Relaxed structures: PbCd2ZnSe4

Biaxial strain was applied to PbCd2ZnSe4 in the (010) plane. Positive strain is tensile. Indices refer to the conventional cell of the ordered crystal (Cm). The atoms and the rest of the lattice relaxed, so that the only stress is the imposed one.

PbCd2ZnSe4 (Cm), relaxed in PBEsol (VASP):
{"group": "Cm", "cell": {"a": 15.281, "b": 4.245, "c": 8.094, "beta": 120.86}, "sites": [["Cd", "2a", 0.2378, 0, 0.5866], ["Cd", "2a", 0.2574, 0.5, 0.0765], ["Pb", "2a", 0.4642, 0.5, 0.6305], ["Se", "2a", 0.1817, 0, 0.8494], ["Se", "2a", 0.2007, 0.5, 0.3537], ["Se", "2a", 0.4393, 0, 0.831], ["Se", "2a", 0.4578, 0.5, 0.2477], ["Zn", "2a", 0.0128, 0.5, 0.1764]]}

PbCd2ZnSe4 (Cm), -0.8% biaxial strain in the (010) plane, relaxed in HSE06 (VASP):
{"group": "Cm", "cell": {"a": 15.37, "b": 4.329, "c": 8.086, "beta": 120.56}, "sites": [["Cd", "2a", 0.2391, 0, 0.5869], ["Cd", "2a", 0.256, 0.5, 0.0771], ["Pb", "2a", 0.468, 0.5, 0.6344], ["Se", "2a", 0.1833, 0, 0.8529], ["Se", "2a", 0.1992, 0.5, 0.3563], ["Se", "2a", 0.4399, 0, 0.8272], ["Se", "2a", 0.4552, 0.5, 0.2422], ["Zn", "2a", 0.011, 0.5, 0.1747]]}

PbCd2ZnSe4 (Cm), -0.8% biaxial strain in the (010) plane, relaxed in PBEsol (VASP):
{"group": "Cm", "cell": {"a": 15.159, "b": 4.284, "c": 8.029, "beta": 120.86}, "sites": [["Cd", "2a", 0.2373, 0, 0.5867], ["Cd", "2a", 0.2567, 0.5, 0.076], ["Pb", "2a", 0.463, 0.5, 0.6284], ["Se", "2a", 0.1818, 0, 0.8518], ["Se", "2a", 0.2015, 0.5, 0.3562], ["Se", "2a", 0.4403, 0, 0.83], ["Se", "2a", 0.4585, 0.5, 0.2462], ["Zn", "2a", 0.0127, 0.5, 0.1763]]}

PbCd2ZnSe4 (Cm), -0.8% biaxial strain in the (010) plane, relaxed in r2SCAN (VASP):
{"group": "Cm", "cell": {"a": 15.332, "b": 4.301, "c": 8.106, "beta": 120.82}, "sites": [["Cd", "2a", 0.2371, 0, 0.5859], ["Cd", "2a", 0.2572, 0.5, 0.0783], ["Pb", "2a", 0.4662, 0.5, 0.6326], ["Se", "2a", 0.1829, 0, 0.8526], ["Se", "2a", 0.1996, 0.5, 0.3544], ["Se", "2a", 0.4394, 0, 0.8292], ["Se", "2a", 0.4576, 0.5, 0.2446], ["Zn", "2a", 0.0117, 0.5, 0.1741]]}

PbCd2ZnSe4 (Cm), +0.8% biaxial strain in the (010) plane, relaxed in HSE06 (VASP):
{"group": "Cm", "cell": {"a": 15.618, "b": 4.259, "c": 8.217, "beta": 120.56}, "sites": [["Cd", "2a", 0.2396, 0, 0.5859], ["Cd", "2a", 0.2574, 0.5, 0.0787], ["Pb", "2a", 0.4714, 0.5, 0.6395], ["Se", "2a", 0.1839, 0, 0.8499], ["Se", "2a", 0.1971, 0.5, 0.3514], ["Se", "2a", 0.4379, 0, 0.828], ["Se", "2a", 0.454, 0.5, 0.2447], ["Zn", "2a", 0.0104, 0.5, 0.1737]]}

PbCd2ZnSe4 (Cm), +0.8% biaxial strain in the (010) plane, relaxed in PBEsol (VASP):
{"group": "Cm", "cell": {"a": 15.403, "b": 4.21, "c": 8.158, "beta": 120.86}, "sites": [["Cd", "2a", 0.2383, 0, 0.5864], ["Cd", "2a", 0.258, 0.5, 0.077], ["Pb", "2a", 0.4657, 0.5, 0.6329], ["Se", "2a", 0.1818, 0, 0.8473], ["Se", "2a", 0.1998, 0.5, 0.3513], ["Se", "2a", 0.4384, 0, 0.8317], ["Se", "2a", 0.4571, 0.5, 0.2488], ["Zn", "2a", 0.0127, 0.5, 0.1762]]}

PbCd2ZnSe4 (Cm), +0.8% biaxial strain in the (010) plane, relaxed in r2SCAN (VASP):
{"group": "Cm", "cell": {"a": 15.58, "b": 4.229, "c": 8.237, "beta": 120.82}, "sites": [["Cd", "2a", 0.2382, 0, 0.5855], ["Cd", "2a", 0.2584, 0.5, 0.0788], ["Pb", "2a", 0.4687, 0.5, 0.6371], ["Se", "2a", 0.1828, 0, 0.8481], ["Se", "2a", 0.1979, 0.5, 0.3496], ["Se", "2a", 0.4378, 0, 0.8311], ["Se", "2a", 0.4561, 0.5, 0.2468], ["Zn", "2a", 0.0117, 0.5, 0.1747]]}

PbCd2ZnSe4 (Cm), +1.6% biaxial strain in the (010) plane, relaxed in HSE06 (VASP):
{"group": "Cm", "cell": {"a": 15.742, "b": 4.228, "c": 8.282, "beta": 120.56}, "sites": [["Cd", "2a", 0.2398, 0, 0.5852], ["Cd", "2a", 0.2581, 0.5, 0.0794], ["Pb", "2a", 0.4732, 0.5, 0.6423], ["Se", "2a", 0.1844, 0, 0.8489], ["Se", "2a", 0.196, 0.5, 0.3491], ["Se", "2a", 0.437, 0, 0.828], ["Se", "2a", 0.4533, 0.5, 0.2457], ["Zn", "2a", 0.0099, 0.5, 0.1731]]}

PbCd2ZnSe4 (Cm), +1.6% biaxial strain in the (010) plane, relaxed in PBEsol (VASP):
{"group": "Cm", "cell": {"a": 15.525, "b": 4.177, "c": 8.223, "beta": 120.86}, "sites": [["Cd", "2a", 0.2386, 0, 0.5861], ["Cd", "2a", 0.2587, 0.5, 0.0779], ["Pb", "2a", 0.4674, 0.5, 0.6355], ["Se", "2a", 0.1821, 0, 0.8459], ["Se", "2a", 0.1986, 0.5, 0.349], ["Se", "2a", 0.4374, 0, 0.832], ["Se", "2a", 0.4564, 0.5, 0.2497], ["Zn", "2a", 0.0124, 0.5, 0.1757]]}

PbCd2ZnSe4 (Cm), +1.6% biaxial strain in the (010) plane, relaxed in r2SCAN (VASP):
{"group": "Cm", "cell": {"a": 15.703, "b": 4.198, "c": 8.302, "beta": 120.82}, "sites": [["Cd", "2a", 0.2386, 0, 0.5852], ["Cd", "2a", 0.259, 0.5, 0.0797], ["Pb", "2a", 0.4705, 0.5, 0.6397], ["Se", "2a", 0.1833, 0, 0.847], ["Se", "2a", 0.1967, 0.5, 0.3474], ["Se", "2a", 0.437, 0, 0.8311], ["Se", "2a", 0.4554, 0.5, 0.2477], ["Zn", "2a", 0.0112, 0.5, 0.1739]]}

PbCd2ZnSe4 (Cm), +1.6% biaxial strain in the (010) plane, other dimensions held, relaxed in HSE06 (VASP):
{"group": "Cm", "cell": {"a": 15.742, "b": 4.293, "c": 8.282, "beta": 120.56}, "sites": [["Cd", "2a", 0.2399, 0, 0.5846], ["Cd", "2a", 0.2575, 0.5, 0.0786], ["Pb", "2a", 0.4738, 0.5, 0.6433], ["Se", "2a", 0.1854, 0, 0.8512], ["Se", "2a", 0.1955, 0.5, 0.351], ["Se", "2a", 0.4377, 0, 0.8267], ["Se", "2a", 0.453, 0.5, 0.2441], ["Zn", "2a", 0.0089, 0.5, 0.1723]]}

PbCd2ZnSe4 (Cm), +1.6% biaxial strain in the (010) plane, other dimensions held, relaxed in PBEsol (VASP):
{"group": "Cm", "cell": {"a": 15.525, "b": 4.245, "c": 8.223, "beta": 120.86}, "sites": [["Cd", "2a", 0.2388, 0, 0.5854], ["Cd", "2a", 0.2578, 0.5, 0.0777], ["Pb", "2a", 0.4685, 0.5, 0.6367], ["Se", "2a", 0.1835, 0, 0.8489], ["Se", "2a", 0.1979, 0.5, 0.3509], ["Se", "2a", 0.4381, 0, 0.8302], ["Se", "2a", 0.456, 0.5, 0.2476], ["Zn", "2a", 0.011, 0.5, 0.1743]]}

PbCd2ZnSe4 (Cm), +1.6% biaxial strain in the (010) plane, other dimensions held, relaxed in r2SCAN (VASP):
{"group": "Cm", "cell": {"a": 15.703, "b": 4.264, "c": 8.302, "beta": 120.82}, "sites": [["Cd", "2a", 0.2384, 0, 0.5845], ["Cd", "2a", 0.2585, 0.5, 0.0799], ["Pb", "2a", 0.4716, 0.5, 0.6409], ["Se", "2a", 0.1846, 0, 0.8503], ["Se", "2a", 0.1961, 0.5, 0.3494], ["Se", "2a", 0.4374, 0, 0.8291], ["Se", "2a", 0.4553, 0.5, 0.2458], ["Zn", "2a", 0.0098, 0.5, 0.1718]]}
